Computed properties of NiHgC6N6 (Fm-3m)

NiHgC6N6 was derived from PtZnC6N6 (Fm-3m) by replacing Pt by Ni, then replacing Zn by Hg.

The geometry is from PBEsol (Quantum ESPRESSO, 45 Ry cutoff) under symmetry constraints. Values from the hybrid HSE06 (VASP) and the machine-learned potential MACE-MPA-0 follow a separate relaxation.

Computing times, on virtual CPUs of a shared Intel Xeon server
Method | k-points | One run
PBEsol (Quantum ESPRESSO) | 4×4×4 | 3.9 min on 2 CPUs
r2SCAN (VASP) | 4×4×4 | not given
HSE06 (VASP) | 2×2×2 | not given
MACE-MPA-0 | n/a | under 1 s on 1 CPU
One run is the wall time to compute the 14-atom cell from scratch, at fixed geometry with those k-points, plus any analysis of its bands, orbitals and charges, which differs between methods. Semilocal runs correct the energies, forces and stresses of HSE06 (VASP) for a coarse k-mesh, and a single run's time leaves them out.

The properties listed below are for a state with no moment on Ni. Spin-orbit coupling is left out of the properties listed below, though the crystal holds Hg. The formation energy's elemental references include diamond-cubic C. The HSE06 k-mesh is coarse, which can put its gap about 0.05 eV off.

Cubic, Fm-3m (No. 225), with a = 10.746 Å
C 24e (0, 0, 0.3273)
N 24e (0, 0, 0.2189)
Hg 4a (0, 0, 0)
Ni 4b (0, 0, 1/2)

Ni has 6 C at 1.86 Å; Hg has 6 N at 2.35 Å.

At 0 K, PBEsol finds no imaginary vibration at the zone centre, though MACE-MPA-0 finds it unstable against strain. In PBEsol it is unstable against its elements.

Property | Method and value
Band gap (eV) | PBEsol gives 2.71, HSE06 gives 4.55
Formation energy (eV/atom) | PBEsol gives 0.642, HSE06 gives 0.603, MACE-MPA-0 gives 0.558
Volume per atom (Å³) | PBEsol gives 22.16, HSE06 gives 22.47, MACE-MPA-0 gives 22.08
Bulk modulus (GPa) | PBEsol gives 49, HSE06 gives 47
Harmonic-mean electron mass (m_e) | PBEsol gives 1.464, HSE06 gives 1.475
Harmonic-mean hole mass (m_e) | PBEsol gives 1.11, HSE06 gives 1.09

In PBEsol the gap is indirect; the valence edge is mainly N p and Hg d; the conduction edge is mainly C s and Ni d. The hybrid SCAN0 in the program VASP has no result, as it failed a test of convergence.